Trigonal Zn3Se2Te from first principles

This crystal was modelled from Cd3Se2Te (P3m1; itself made from CdSe by substitution) by replacing Cd by Zn.

Structure relaxed by PBEsol in the program VASP. Also run on that structure: the hybrid PBE0@PBE (GPAW). Relaxed separately: the machine-learned potential PET-MAD-S 1.6.

Computing times, on virtual CPUs of a shared server
Method | k-points | One run
PBEsol (VASP) | 7×7×1 | not given
PBE0@PBE (GPAW) | 4×4×1 | 90 s on 4 CPUs
PET-MAD-S 1.6 | n/a | under 1 s on 1 CPU
One run is the wall time to compute the 12-atom cell from scratch, at fixed geometry with those k-points, plus any analysis of its bands, orbitals and charges, which differs between methods.

Spin-orbit coupling is left out of the properties listed below, though the crystal holds Te.

Property | Method and value
Band gap (eV) | PBEsol gives 0.47, PBE0@PBE gives 2.14
Formation energy (eV/atom) | PBEsol gives −0.547, PET-MAD-S 1.6 gives −0.750
Volume per atom (Å³) | PBEsol gives 24.23, PET-MAD-S 1.6 gives 24.66
Bulk modulus (GPa) | PET-MAD-S 1.6 gives 55
Harmonic-mean electron mass (m_e) | PBEsol gives 0.086
Harmonic-mean hole mass (m_e) | PBEsol gives 0.23

In PBEsol the gap is direct; the valence edge is mainly Te p; the conduction edge is mainly Zn s and Se s.

At 0 K, PET-MAD-S 1.6 finds no imaginary vibration in a supercell of 48 atoms.

The crystal is trigonal (P3m1). Its primitive cell in POSCAR format:
Zn3Se2Te
1.0
2.0417 -3.5364 0
2.0417 3.5364 0
0 0 20.1357
Se Zn Te
4 6 2
Direct
0.3333 0.6667 0.2853
0.6667 0.3333 0.1253
0.3333 0.6667 0.6254
0.3333 0.6667 0.9654
0.3333 0.6667 0.1635
0.6667 0.3333 0.3234
0.3333 0.6667 0.5043
0.6667 0.3333 0.6634
0.3333 0.6667 0.8444
0.6667 0.3333 0.0036
0.6667 0.3333 0.4539
0.6667 0.3333 0.7939